Relaxed structures: BN

Biaxial strain was applied to BN in the (001) plane. Positive strain is tensile. The atoms and the rest of the lattice relaxed, so that the only stress is the imposed one.

BN (F-43m), -2% biaxial strain in the (001) plane, relaxed in PBE (Quantum ESPRESSO):
{"group": "I-4m2", "cell": {"a": 2.511, "c": 3.655}, "sites": [["B", "2a", 0, 0, 0], ["N", "2c", 0, 0.5, 0.25]]}

BN (F-43m), -1% biaxial strain in the (001) plane, relaxed in PBE (Quantum ESPRESSO):
{"group": "I-4m2", "cell": {"a": 2.537, "c": 3.64}, "sites": [["B", "2a", 0, 0, 0], ["N", "2c", 0, 0.5, 0.25]]}

BN (F-43m), +1% biaxial strain in the (001) plane, relaxed in PBE (Quantum ESPRESSO):
{"group": "I-4m2", "cell": {"a": 2.588, "c": 3.609}, "sites": [["B", "2a", 0, 0, 0], ["N", "2d", 0, 0.5, 0.75]]}

BN (F-43m), +2% biaxial strain in the (001) plane, relaxed in PBE (Quantum ESPRESSO):
{"group": "I-4m2", "cell": {"a": 2.614, "c": 3.593}, "sites": [["B", "2a", 0, 0, 0], ["N", "2c", 0, 0.5, 0.25]]}

BN (F-43m), +2% biaxial strain in the (001) plane, other dimensions held, relaxed in PBE (Quantum ESPRESSO):
{"group": "I-4m2", "cell": {"a": 2.614, "c": 3.624}, "sites": [["B", "2a", 0, 0, 0], ["N", "2c", 0, 0.5, 0.25]]}
